Relaxed structures from a DFT study of As on Ti's site in BaTiO3 (R3m)

They can include metastable forms and reference structures, such as a clean host or a free molecule. Learned potentials proposed many of the starting structures, and made any amorphous part.

A periodic cell (AsBa12O36Ti11, charge +1), relaxed in r2SCAN:
60
Lattice="-5.6797 6.5584 -4.6628 2.8399 8.198 4.6628 5.6797 6.5584 -4.6628" pbc="T T T"
Ba 0.008 13.111 -9.272
Ba -0.002 9.862 -6.982
O -2.84 9.826 -6.893
O 2.848 9.807 -6.892
O 1.438 17.229 -6.902
O -1.325 12.353 -6.817
O 1.337 12.353 -6.817
O 0.002 14.638 -6.8
As 0.004 13.099 -5.806
Ba -2.824 11.479 -4.663
Ba 2.834 11.476 -4.664
Ba 0.002 16.399 -4.654
O -2.837 6.539 -4.55
O 2.84 6.541 -4.566
O -4.289 9.033 -4.558
O 4.291 9.022 -4.565
O -1.381 9.06 -4.57
O 1.383 9.058 -4.576
O 0.006 11.579 -4.629
O -1.363 13.909 -4.612
O 1.363 13.905 -4.617
O 4.222 13.957 -4.578
O 2.826 16.352 -4.567
O 1.396 18.882 -4.56
Ti 5.683 9.864 -3.589
Ti 2.853 14.766 -3.568
Ti -0.007 9.784 -3.543
Ba -2.861 8.191 -2.323
O 0.006 8.211 -2.271
Ba 2.876 8.183 -2.322
Ba -0.006 13.121 -2.306
Ba 5.684 13.116 -2.324
O 4.274 15.579 -2.262
O -1.386 5.762 -2.233
O 1.396 5.773 -2.24
O -1.444 10.689 -2.245
O 1.443 10.679 -2.247
O 4.24 10.665 -2.239
O -2.835 13.096 -2.241
O 2.836 13.086 -2.244
O -1.394 15.585 -2.241
O 1.393 15.588 -2.248
Ti 0.004 6.552 -1.261
Ti -2.844 11.485 -1.253
Ti 2.841 11.465 -1.269
Ti -0.01 16.387 -1.255
Ti 5.689 16.386 -1.247
Ba -0.008 9.848 -0.001
Ba 2.835 14.757 -0.012
O 0.003 4.89 0.087
O 1.46 7.398 0.09
O 2.851 9.796 0.095
O -1.396 12.313 0.113
O 1.389 12.318 0.105
O 4.289 12.324 0.099
Ti 2.831 8.2 1.097
Ti 0.01 13.103 1.078
Ti 5.664 13.095 1.074
Ba 2.851 11.469 2.332
O 1.41 9.02 2.401

A periodic cell (AsBa12O36Ti11, charge -1), relaxed in r2SCAN:
60
Lattice="-5.6797 6.5584 -4.6628 2.8399 8.198 4.6628 5.6797 6.5584 -4.6628" pbc="T T T"
Ba 0.001 13.12 -9.312
O -2.833 9.793 -6.916
O 2.838 9.802 -6.913
O -1.387 12.171 -6.944
O 1.387 12.19 -6.944
O 1.449 17.247 -6.934
As -0.003 12.804 -5.894
O 0.006 11.386 -4.675
Ba 0.002 16.287 -4.687
O -2.855 6.528 -4.559
Ba 0.007 6.536 -4.633
O -1.402 9.008 -4.561
O 1.411 9.004 -4.559
O 4.255 9.066 -4.627
Ba 2.856 11.468 -4.633
O 4.285 13.97 -4.578
O 2.865 16.384 -4.579
O 1.396 18.817 -4.587
O 2.86 6.503 -4.542
O 1.595 13.955 -4.439
Ti -0.009 9.715 -3.497
Ti 5.687 9.781 -3.543
Ti 2.902 14.76 -3.525
O 5.674 8.357 -2.448
Ba -0.001 13.118 -2.355
Ba 0.001 3.278 -2.323
O -1.413 5.765 -2.25
Ba -2.884 8.173 -2.294
O 0.001 8.225 -2.283
Ba 2.884 8.163 -2.29
O -1.433 10.677 -2.274
O 1.44 10.679 -2.262
O 4.231 10.696 -2.261
Ba 5.685 13.11 -2.307
Ba 2.844 17.933 -2.343
O 1.407 5.759 -2.246
O -2.871 13.093 -2.189
O 2.876 13.097 -2.191
O -1.409 15.595 -2.218
O 1.399 15.588 -2.213
O 4.304 15.582 -2.201
Ti -0.003 6.483 -1.168
Ti -2.844 11.467 -1.232
Ti 2.846 11.463 -1.231
Ti -0.012 16.393 -1.233
Ti 5.69 16.42 -1.198
O 1.417 2.517 0.03
Ba 2.821 4.911 0.029
O -0.004 4.994 0.02
Ba 0 9.842 0.005
O 1.388 7.414 0.084
O 2.815 9.842 0.095
O -1.39 12.295 0.066
O 1.397 12.311 0.083
O 4.286 12.27 0.097
O 4.078 7.406 0.229
Ti 2.77 8.223 1.134
Ti -0.003 13.101 1.08
Ti 5.69 13.069 1.089
O 1.383 9.029 2.459

A periodic cell (AsBa12O36Ti11, atomic moments summing to 0.9 μB), relaxed in r2SCAN:
60
Lattice="-5.6797 6.5584 -4.6628 2.8399 8.198 4.6628 5.6797 6.5584 -4.6628" pbc="T T T"
Ba 0.003 13.122 -9.32
O -2.827 9.833 -6.908
O 2.837 9.833 -6.904
O -1.342 12.307 -6.889
O 1.353 12.313 -6.89
O 1.448 17.258 -6.916
As 0.004 12.908 -5.872
O 0.007 11.54 -4.685
Ba 0.011 16.343 -4.679
O -2.845 6.548 -4.561
O 2.854 6.537 -4.554
Ba 0.006 6.56 -4.647
O -1.391 9.055 -4.571
O 1.401 9.054 -4.574
O 4.275 9.062 -4.599
Ba -2.849 11.475 -4.637
Ba 2.854 11.475 -4.638
O 4.264 13.981 -4.582
O 2.857 16.394 -4.575
O 1.4 18.868 -4.569
O 1.52 13.963 -4.522
Ti 2.878 14.774 -3.556
Ti -0.004 9.715 -3.48
Ti 5.687 9.757 -3.525
O 5.678 8.295 -2.364
Ba 0 3.28 -2.314
Ba -2.864 8.195 -2.307
Ba 2.865 8.182 -2.308
O 0.001 8.255 -2.294
O -1.431 10.704 -2.265
O 1.44 10.701 -2.262
O 4.236 10.701 -2.254
Ba -0.001 13.133 -2.344
Ba 5.687 13.128 -2.323
Ba 2.844 17.99 -2.33
O -1.405 5.78 -2.245
O 1.405 5.777 -2.244
O -2.851 13.112 -2.218
O 2.86 13.11 -2.216
O -1.394 15.611 -2.236
O 1.398 15.606 -2.231
O 4.293 15.6 -2.224
Ti 2.845 11.473 -1.258
Ti 0.001 6.462 -1.161
Ti -2.84 11.488 -1.243
Ti -0.001 16.404 -1.242
Ti 5.688 16.421 -1.221
O -0.001 4.98 0.039
Ba -0.001 9.851 0.008
O 1.403 2.512 0.061
O 1.418 7.424 0.08
O 4.161 7.412 0.139
O 2.831 9.848 0.09
O -1.392 12.325 0.092
O 1.396 12.329 0.09
O 4.293 12.308 0.099
Ti 2.804 8.225 1.099
Ti 0.018 13.109 1.069
Ti 5.671 13.093 1.077
O 1.393 9.047 2.432

A periodic cell (AsBa12O36Ti11, charge +1), relaxed in r2SCAN:
60
Lattice="-5.6797 6.5584 -4.6628 2.8399 8.198 4.6628 5.6797 6.5584 -4.6628" pbc="T T T"
Ba -0.011 13.111 -9.266
Ba -0.019 9.875 -6.981
O -2.859 9.822 -6.892
O 2.817 9.797 -6.895
O 1.322 12.33 -6.859
O -1.335 12.356 -6.809
O -0.04 14.652 -6.85
Ti 2.918 8.248 -5.836
As 0.008 13.113 -5.825
Ba -0.019 6.554 -4.66
Ba 2.811 11.509 -4.661
O 1.251 13.854 -4.692
Ba -0.008 16.38 -4.657
O -2.861 6.536 -4.557
O 2.811 6.535 -4.567
O -1.411 9.042 -4.568
O 1.361 9.043 -4.587
O 4.224 9.005 -4.611
O -0.028 11.528 -4.626
O -1.424 13.912 -4.609
O 4.196 13.948 -4.582
O 2.793 16.353 -4.58
Ti -0.025 9.797 -3.563
Ti 5.709 9.878 -3.547
Ti 2.93 14.826 -3.482
Ba 0.005 3.286 -2.335
Ba -2.882 8.185 -2.296
O -0.019 8.202 -2.266
Ba 2.85 8.18 -2.314
O 7.072 10.659 -2.262
Ba -0.015 13.123 -2.331
O 2.805 13.085 -2.253
Ba 5.674 13.128 -2.314
O 1.364 15.581 -2.255
O 4.199 15.553 -2.305
O -1.408 5.757 -2.234
O 1.374 5.768 -2.233
O -1.472 10.682 -2.246
O 1.423 10.676 -2.247
O 4.21 10.662 -2.249
O -2.861 13.084 -2.234
O -1.418 15.584 -2.239
Ti -0.023 6.566 -1.256
Ti 2.819 11.465 -1.271
Ti -0.027 16.384 -1.254
Ti -2.844 11.486 -1.241
Ba 2.838 4.927 -0.005
Ba -0.009 9.847 0.004
O 1.353 2.474 0.102
O -0.025 4.876 0.098
O 1.427 7.396 0.098
O 2.826 9.802 0.095
O -1.422 12.302 0.092
O 1.362 12.32 0.104
O 4.268 12.319 0.094
O 7.049 12.32 0.099
Ti 2.818 8.2 1.084
Ti -0.016 13.115 1.078
Ti 5.635 13.093 1.071
O 1.378 9.024 2.408

A periodic cell (AsBa12O36Ti11, atomic moments summing to 0.9 μB), relaxed in r2SCAN:
60
Lattice="-5.6797 6.5584 -4.6628 2.8399 8.198 4.6628 5.6797 6.5584 -4.6628" pbc="T T T"
Ba -0.008 9.882 -6.976
O 1.537 12.221 -7.043
O -2.831 9.829 -6.893
O 2.878 9.774 -6.912
O -1.39 12.347 -6.884
O -0.034 14.687 -6.883
O 1.438 17.229 -6.899
As -0.207 13.235 -5.856
Ti 2.751 8.258 -5.824
Ba -0.014 6.545 -4.652
Ba 2.781 11.52 -4.672
O -1.379 13.902 -4.668
O -2.811 6.534 -4.624
O 2.858 6.535 -4.569
Ba 5.679 6.571 -4.645
O -1.415 8.996 -4.563
O 1.421 8.997 -4.609
O 4.269 9.032 -4.576
O 4.261 13.963 -4.586
O 2.859 16.409 -4.567
O 1.413 18.885 -4.567
O -0.02 11.36 -4.512
O 1.49 14.02 -4.518
Ti 5.624 9.898 -3.58
Ti 2.862 14.788 -3.552
Ti -0.085 9.819 -3.526
Ba -0.005 3.292 -2.318
O -1.361 5.752 -2.255
Ba -2.891 8.176 -2.319
Ba 2.792 8.235 -2.314
O -1.444 10.631 -2.25
O 4.266 10.655 -2.257
O -2.817 13.08 -2.257
Ba -0.01 13.122 -2.335
Ba 5.659 13.119 -2.307
O -1.383 15.579 -2.26
O 1.416 5.762 -2.236
O 0.007 8.173 -2.24
O 1.45 10.657 -2.249
O 2.859 13.094 -2.249
O 1.418 15.622 -2.239
O 4.301 15.591 -2.234
Ti -0.025 6.567 -1.24
Ti -2.85 11.466 -1.219
Ti 2.777 11.504 -1.225
Ti 0 16.384 -1.235
Ba 2.805 4.912 0.019
Ba -0.013 9.853 0.025
Ba 5.667 9.867 0.02
O -1.374 12.284 0.035
O 1.469 12.272 0.035
O 1.372 2.481 0.106
O -0.015 4.908 0.088
O 1.456 7.387 0.099
O 2.861 9.791 0.099
O 4.303 12.318 0.098
Ti -0.067 13.146 1.101
Ti 5.65 13.117 1.095
Ti 2.718 8.258 1.193
O 1.457 8.987 2.387

A periodic cell (AsBa12O36Ti11, charge -1), relaxed in r2SCAN:
60
Lattice="-5.6797 6.5584 -4.6628 2.8399 8.198 4.6628 5.6797 6.5584 -4.6628" pbc="T T T"
O -1.379 12.25 -6.993
O 1.37 12.254 -6.983
O -2.83 9.819 -6.918
O 2.819 9.825 -6.916
O 1.435 17.235 -6.932
As -0.015 12.944 -5.99
Ba -0.004 16.318 -4.685
O -2.861 6.538 -4.585
Ba -0.003 6.547 -4.642
O 2.843 6.517 -4.564
O -1.423 8.994 -4.567
O 1.404 8.997 -4.563
O 4.25 9.071 -4.624
O -0.002 11.338 -4.601
Ba 2.83 11.493 -4.648
O 4.276 13.973 -4.576
O 2.861 16.411 -4.578
O 1.387 18.835 -4.597
O 1.584 14.002 -4.463
Ti 5.682 9.789 -3.556
Ti -0.023 9.758 -3.536
Ti 2.897 14.777 -3.533
O 5.665 8.288 -2.433
Ba -0.01 13.122 -2.393
Ba -0.008 3.297 -2.329
O -1.425 5.764 -2.258
O 1.403 5.759 -2.254
Ba -2.862 8.19 -2.308
O -0.009 8.19 -2.261
Ba 2.841 8.188 -2.313
O -1.453 10.672 -2.266
O 1.438 10.677 -2.255
O 4.226 10.686 -2.26
Ba 5.674 13.11 -2.324
Ba 2.837 17.979 -2.339
O -2.877 13.099 -2.218
O 2.863 13.103 -2.207
O -1.417 15.614 -2.235
O 1.395 15.606 -2.224
O 4.291 15.599 -2.211
Ti -0.008 6.513 -1.19
Ti -2.849 11.471 -1.236
Ti 2.835 11.464 -1.242
Ti -0.01 16.403 -1.244
Ti 5.671 16.434 -1.21
O 1.402 2.517 0.036
Ba 2.832 4.933 0.018
O -0.013 4.966 0.037
Ba -0.013 9.851 -0.008
O -1.398 12.308 0.049
O 1.381 7.417 0.084
O 2.804 9.862 0.089
O 1.388 12.323 0.07
O 4.28 12.286 0.087
O 4.077 7.441 0.197
Ti 2.766 8.235 1.121
Ti -0.006 13.116 1.06
Ti 5.674 13.088 1.068
O 1.365 9.05 2.443
Ba 2.829 8.205 4.628

A periodic cell (AsBa12O36Ti11, charge -1), relaxed in r2SCAN:
60
Lattice="-5.6797 6.5584 -4.6628 2.8399 8.198 4.6628 5.6797 6.5584 -4.6628" pbc="T T T"
Ba -0.005 13.12 -9.224
Ba -0.008 9.817 -6.97
O 2.784 9.867 -6.969
O 1.443 12.282 -6.895
Ti -2.793 8.169 -5.776
Ti 2.886 8.151 -5.735
As 0.21 12.979 -5.684
O 2.767 6.577 -4.666
O -1.468 9.025 -4.656
O 4.196 9.019 -4.667
Ba 0.001 16.343 -4.657
Ba -0.011 6.545 -4.632
O -2.899 6.602 -4.627
O 1.371 9.02 -4.594
Ba 2.896 11.45 -4.604
Ba -2.788 11.509 -4.646
O 0.065 11.453 -4.597
O 1.444 13.869 -4.591
O 4.2 13.961 -4.601
O 2.779 16.349 -4.598
Ti 5.793 9.846 -3.471
Ti 2.917 14.797 -3.493
Ti -2.771 4.871 -3.419
Ti 0.087 9.779 -3.41
O 4.079 5.617 -2.44
O 5.684 8.386 -2.434
Ba -0.011 3.286 -2.295
O -1.481 5.741 -2.325
O 1.332 5.758 -2.293
Ba -2.827 8.22 -2.299
O -0.045 8.229 -2.314
O 1.371 10.618 -2.287
O -1.469 10.693 -2.269
O 4.197 10.698 -2.276
O 7.077 10.702 -2.341
Ba -0.011 13.129 -2.266
O 2.785 13.094 -2.263
Ba 5.673 13.136 -2.303
O 1.336 15.582 -2.276
O 4.176 15.579 -2.303
Ba 2.928 8.139 -2.248
Ti -2.806 11.547 -1.168
Ti 2.899 11.507 -1.179
Ti 0.08 6.527 -1.107
O 1.397 2.536 0.009
O -0.04 4.986 -0.005
O 1.331 7.383 0.017
Ba -0.011 9.853 0.042
O 7.004 12.243 0.011
O -1.509 12.293 0.047
O 4.151 12.263 0.008
O 2.778 9.842 0.075
O 1.327 12.317 0.06
O 4.081 7.426 0.253
Ti 2.861 8.299 1.235
Ti 5.702 13.014 1.18
O 5.605 11.452 2.326
O 1.315 9.04 2.408
O 4.163 9.041 2.423
O 2.76 6.555 2.457

A periodic cell (AsBa26O78Ti25, charge +1), relaxed in r2SCAN:
130
Lattice="-2.8399 11.4772 -4.6628 -8.5196 -1.6396 -9.3255 -5.6797 6.5584 9.3255" pbc="T T T"
Ba -11.344 9.84 -13.914
O -9.905 4.127 -11.539
O -10.018 9.076 -11.476
As -11.318 9.872 -10.469
Ba -8.511 8.228 -9.307
O -10.065 10.595 -9.311
O -8.517 3.246 -9.203
O -9.958 5.785 -9.211
O -11.354 8.247 -9.245
O -12.74 10.651 -9.242
O -7.143 10.679 -9.203
O -14.174 13.09 -9.213
Ti -8.497 1.68 -8.221
Ti -11.353 6.565 -8.226
Ti -8.401 11.544 -8.127
Ba -8.507 4.937 -6.976
Ba -5.648 9.844 -6.973
Ba -11.342 9.854 -6.968
O -9.95 2.482 -6.885
O -7.081 2.477 -6.887
O -11.345 4.921 -6.903
O -5.673 4.896 -6.877
O -12.784 7.408 -6.885
O -9.909 7.408 -6.888
O -7.113 7.409 -6.876
O -8.524 9.826 -6.889
O -12.737 12.323 -6.881
O -9.956 12.31 -6.89
O -8.523 -0.079 -6.816
Ti -11.341 3.292 -5.904
Ti -5.669 3.293 -5.9
Ti -8.524 8.199 -5.91
Ti -11.336 13.126 -5.906
Ba -14.183 11.487 -4.651
Ba -8.497 1.645 -4.639
O -9.905 4.132 -4.558
O -8.51 6.549 -4.553
Ba -11.347 6.574 -4.644
Ba -5.664 6.565 -4.649
O -7.062 9.05 -4.553
Ba -8.513 11.494 -4.629
O -9.903 13.963 -4.552
O -5.689 1.599 -4.538
O -7.114 4.125 -4.548
O -4.229 4.119 -4.544
O -12.74 9.046 -4.545
O -9.95 9.045 -4.544
O -4.273 9.049 -4.536
O -11.348 11.467 -4.544
O -5.677 11.46 -4.539
O -15.577 13.961 -4.544
O -12.798 13.971 -4.548
Ti -8.508 4.93 -3.573
Ti -2.825 4.944 -3.571
Ti -11.347 9.849 -3.565
Ti -5.711 9.826 -3.577
Ti -14.16 14.762 -3.576
O -4.272 0.813 -2.26
Ba -11.344 3.293 -2.319
Ba -5.664 3.307 -2.309
Ba -14.177 8.214 -2.316
Ba -8.519 8.205 -2.307
Ba -2.832 8.241 -2.306
Ba -11.34 13.128 -2.312
Ba -5.653 13.115 -2.298
O -2.834 3.243 -2.205
O -8.505 3.267 -2.216
O -12.754 5.761 -2.209
O -9.96 5.764 -2.214
O -7.062 5.774 -2.221
O -4.275 5.771 -2.218
O -11.356 8.181 -2.209
O -5.67 8.202 -2.223
O -12.796 10.691 -2.213
O -9.898 10.684 -2.214
O -7.101 10.676 -2.217
O -14.188 13.114 -2.222
O -8.507 13.1 -2.214
O -12.746 15.598 -2.218
O -4.136 10.74 -2.1
Ti -14.186 11.513 -1.252
Ti -2.765 1.68 -1.184
Ti -11.353 6.562 -1.228
Ti -5.674 6.577 -1.241
Ti -8.508 11.483 -1.232
Ba -8.505 4.938 0.016
Ba -2.835 4.941 0.014
Ba -11.343 9.849 0.017
Ba -5.666 9.852 0.02
Ba -8.504 14.767 0.015
O -4.278 2.477 0.107
O -1.411 2.469 0.103
O -11.35 4.905 0.126
O -5.665 4.909 0.111
O -12.81 7.401 0.134
O -9.91 7.404 0.12
O -7.117 7.404 0.114
O -4.22 7.424 0.113
O -8.513 9.825 0.118
O -12.746 12.321 0.115
O -9.948 12.323 0.116
O -7.044 12.323 0.119
O -11.346 14.741 0.115
Ti -5.663 3.292 1.091
Ti -8.516 8.207 1.099
Ti -11.345 13.131 1.091
Ti -5.67 13.133 1.107
Ba -5.67 6.576 2.344
O -7.113 4.127 2.445
O -4.217 4.134 2.444
Ba -11.36 6.559 2.381
Ba -8.507 11.491 2.35
O -5.659 11.466 2.442
O -7.089 13.956 2.426
O -8.501 16.377 2.449
O -8.508 6.543 2.453
O -9.958 9.043 2.454
O -7.062 9.048 2.453
O -9.894 13.967 2.452
Ti -8.498 4.929 3.423
Ti -5.662 9.854 3.424
Ti -8.498 14.774 3.429
Ba -8.492 8.221 4.682
O -7.067 5.766 4.784
O -4.268 5.765 4.773
O -5.665 8.182 4.782
O -7.11 10.688 4.781
O -8.503 13.101 4.775
Ti -5.655 6.57 5.758
O -7.13 7.401 7.122

A periodic cell (AsBa26O78Ti25, charge -1), relaxed in r2SCAN:
130
Lattice="-2.8399 11.4772 -4.6628 -8.5196 -1.6396 -9.3255 -5.6797 6.5584 9.3255" pbc="T T T"
Ba -11.348 9.831 -13.972
O -9.917 4.093 -11.568
O -9.978 8.911 -11.59
As -11.364 9.551 -10.554
O -8.514 3.335 -9.275
O -11.371 8.102 -9.29
Ba -8.504 8.18 -9.293
O -9.98 5.734 -9.215
O -7.043 10.676 -9.21
O -14.236 13.129 -9.228
O -12.969 10.695 -9.08
O -9.754 10.689 -9.079
Ti -8.507 1.589 -8.245
Ti -11.367 6.45 -8.187
Ti -8.44 11.505 -8.193
O -8.527 0.198 -7.097
Ba -8.512 4.898 -6.981
Ba -11.354 9.843 -7.015
Ba -5.662 9.829 -6.974
O -9.993 2.518 -6.909
O -7.062 2.505 -6.914
O -11.378 4.917 -6.898
O -5.672 4.894 -6.887
O -12.807 7.404 -6.908
O -9.922 7.396 -6.904
O -7.122 7.375 -6.883
O -12.771 12.331 -6.866
O -9.947 12.329 -6.864
O -8.468 9.803 -6.839
Ti -11.362 3.23 -5.877
Ti -5.685 3.254 -5.899
Ti -8.518 8.191 -5.897
Ti -11.357 13.109 -5.904
Ba -8.515 1.537 -4.686
Ba -5.689 6.53 -4.651
Ba -11.356 6.556 -4.653
O -5.647 1.642 -4.563
O -9.922 4.092 -4.563
O -7.128 4.085 -4.56
O -4.235 4.107 -4.563
O -8.525 6.51 -4.553
O -12.747 9.024 -4.569
O -9.952 9.021 -4.565
O -4.285 8.995 -4.571
O -11.348 11.441 -4.567
Ba -14.195 11.465 -4.635
Ba -8.505 11.477 -4.634
O -15.599 13.922 -4.573
O -7.073 9.001 -4.541
O -5.659 11.431 -4.537
O -12.793 13.937 -4.548
O -9.918 13.949 -4.545
Ti -8.526 4.885 -3.572
Ti -2.839 4.891 -3.572
Ti -11.349 9.83 -3.577
Ti -5.674 9.808 -3.571
Ti -14.203 14.709 -3.567
Ba -11.362 3.282 -2.306
Ba -5.684 3.27 -2.314
Ba -2.832 8.098 -2.335
Ba -14.188 8.192 -2.332
O -11.339 8.159 -2.25
Ba -8.522 8.183 -2.316
O -4.232 10.542 -2.265
Ba -11.362 13.107 -2.313
Ba -5.633 13.091 -2.298
O -4.213 0.834 -2.185
O -2.854 3.248 -2.247
O -8.524 3.25 -2.23
O -12.753 5.742 -2.228
O -9.963 5.735 -2.226
O -7.083 5.729 -2.223
O -4.292 5.728 -2.219
O -5.69 8.142 -2.219
O -12.783 10.656 -2.245
O -9.91 10.662 -2.23
O -7.108 10.666 -2.214
O -14.19 13.078 -2.229
O -8.513 13.086 -2.223
O -12.772 15.589 -2.211
Ti -2.806 1.656 -1.224
Ti -5.693 6.535 -1.234
Ti -11.365 6.557 -1.236
Ti -14.185 11.417 -1.22
Ti -8.507 11.476 -1.228
O -1.422 2.504 0.027
Ba -8.537 4.906 0.019
Ba -2.839 4.89 0.01
O -12.774 7.421 0.023
Ba -11.357 9.83 0.008
Ba -5.706 9.826 0.032
Ba -8.543 14.758 0.013
O -4.274 2.466 0.127
O -11.372 4.874 0.123
O -5.688 4.879 0.111
O -9.929 7.375 0.11
O -7.133 7.376 0.108
O -4.25 7.36 0.115
O -8.525 9.794 0.107
O -12.756 12.315 0.105
O -9.979 12.298 0.1
O -7.157 12.316 0.115
O -11.362 14.728 0.112
Ti -5.682 3.266 1.102
Ti -8.539 8.18 1.101
Ti -11.359 13.101 1.101
Ti -5.761 13.139 1.137
Ba -5.699 6.54 2.348
Ba -8.542 11.458 2.349
O -7.131 4.104 2.445
O -4.244 4.112 2.443
Ba -11.412 6.529 2.362
O -8.533 6.526 2.432
O -9.961 9.013 2.43
O -7.078 9.015 2.437
O -9.922 13.941 2.432
O -8.522 16.37 2.444
O -5.73 11.448 2.48
O -7.15 13.949 2.465
Ti -8.543 4.916 3.438
Ti -5.682 9.834 3.426
Ti -8.539 14.756 3.44
Ba -8.507 8.191 4.669
O -7.058 5.751 4.767
O -4.282 5.762 4.769
O -5.674 8.17 4.766
O -7.126 10.648 4.774
O -8.527 13.069 4.761
Ti -5.674 6.555 5.757
O -7.115 7.388 7.101

A periodic cell (AsBa26O78Ti25, atomic moments summing to 0.9 μB), relaxed in r2SCAN:
130
Lattice="-2.8399 11.4772 -4.6628 -8.5196 -1.6396 -9.3255 -5.6797 6.5584 9.3255" pbc="T T T"
O -9.917 4.082 -11.551
O -10.007 8.995 -11.535
As -11.358 9.601 -10.525
O -11.364 8.21 -9.309
Ba -8.507 8.16 -9.295
O -8.523 3.274 -9.24
O -9.984 5.746 -9.206
O -7.081 10.65 -9.211
O -14.223 13.102 -9.229
O -12.898 10.671 -9.147
O -9.828 10.661 -9.148
Ti -8.511 1.554 -8.221
Ti -8.471 11.469 -8.211
Ti -11.367 6.418 -8.148
O -8.525 0.071 -7.008
Ba -8.507 4.878 -6.981
Ba -11.361 9.821 -6.994
Ba -5.673 9.808 -6.978
O -9.988 2.483 -6.892
O -7.066 2.467 -6.895
O -11.37 4.916 -6.913
O -5.676 4.873 -6.882
O -12.795 7.388 -6.903
O -9.933 7.383 -6.905
O -7.13 7.362 -6.88
O -8.499 9.782 -6.86
O -12.764 12.304 -6.876
O -9.956 12.297 -6.877
Ti -11.365 3.208 -5.869
Ti -5.681 3.244 -5.897
Ti -8.53 8.168 -5.903
Ti -11.352 13.088 -5.911
Ba -8.515 1.558 -4.672
O -5.66 1.607 -4.555
O -9.924 4.087 -4.565
O -7.128 4.08 -4.555
O -4.234 4.092 -4.554
Ba -11.36 6.538 -4.637
O -8.526 6.502 -4.555
Ba -5.681 6.521 -4.649
O -12.75 9.009 -4.558
O -9.957 9.005 -4.557
Ba -14.199 11.448 -4.638
O -11.356 11.428 -4.559
Ba -2.835 11.443 -4.64
Ba -8.517 11.455 -4.643
O -9.918 13.93 -4.55
O -7.071 8.996 -4.543
O -4.284 8.996 -4.545
O -5.673 11.413 -4.538
O -15.596 13.918 -4.547
O -12.802 13.925 -4.548
Ti -8.527 4.88 -3.573
Ti -2.838 4.882 -3.568
Ti -11.353 9.812 -3.573
Ti -5.7 9.786 -3.574
Ti -14.176 14.696 -3.572
Ba -11.361 3.264 -2.311
Ba -5.677 3.256 -2.317
Ba -2.833 8.115 -2.315
Ba -14.193 8.173 -2.315
Ba -8.525 8.166 -2.311
Ba -11.36 13.088 -2.311
Ba -5.656 13.074 -2.308
O -4.228 0.808 -2.205
O -8.521 3.233 -2.227
O -2.848 3.226 -2.232
O -12.754 5.725 -2.222
O -9.962 5.721 -2.22
O -7.074 5.728 -2.223
O -4.288 5.726 -2.213
O -11.349 8.145 -2.235
O -5.678 8.15 -2.213
O -12.795 10.646 -2.231
O -9.91 10.648 -2.224
O -7.109 10.645 -2.213
O -4.197 10.633 -2.207
O -14.201 13.068 -2.214
O -8.517 13.068 -2.221
O -12.774 15.564 -2.215
Ti -2.821 1.621 -1.229
Ti -11.363 6.536 -1.234
Ti -5.69 6.527 -1.233
Ti -14.188 11.411 -1.218
Ti -8.515 11.455 -1.229
Ba -8.522 4.895 0.017
Ba -2.834 4.872 0.012
Ba -11.362 9.811 0.014
Ba -5.699 9.805 0.036
Ba -8.54 14.738 0.015
O -4.283 2.448 0.119
O -1.414 2.464 0.066
O -11.364 4.856 0.126
O -5.68 4.871 0.114
O -12.787 7.384 0.064
O -9.922 7.363 0.112
O -7.129 7.363 0.113
O -4.235 7.38 0.12
O -8.523 9.783 0.112
O -12.757 12.289 0.111
O -9.971 12.284 0.106
O -7.119 12.299 0.118
O -11.363 14.704 0.113
Ti -5.684 3.25 1.096
Ti -8.535 8.168 1.101
Ti -11.359 13.082 1.099
Ti -5.728 13.103 1.121
O -7.132 4.087 2.444
O -4.238 4.103 2.444
Ba -11.387 6.519 2.357
O -8.527 6.504 2.439
Ba -5.699 6.527 2.354
O -9.961 9.002 2.438
O -7.074 9.005 2.444
Ba -8.533 11.45 2.353
O -9.918 13.928 2.444
O -8.52 16.346 2.445
O -5.705 11.431 2.462
O -7.131 13.934 2.452
Ti -8.534 4.892 3.434
Ti -5.682 9.815 3.432
Ti -8.527 14.734 3.439
Ba -8.512 8.174 4.676
O -7.068 5.731 4.771
O -4.281 5.742 4.768
O -5.674 8.151 4.771
O -7.121 10.639 4.777
O -8.521 13.059 4.772
Ti -5.678 6.535 5.76
O -7.119 7.364 7.103
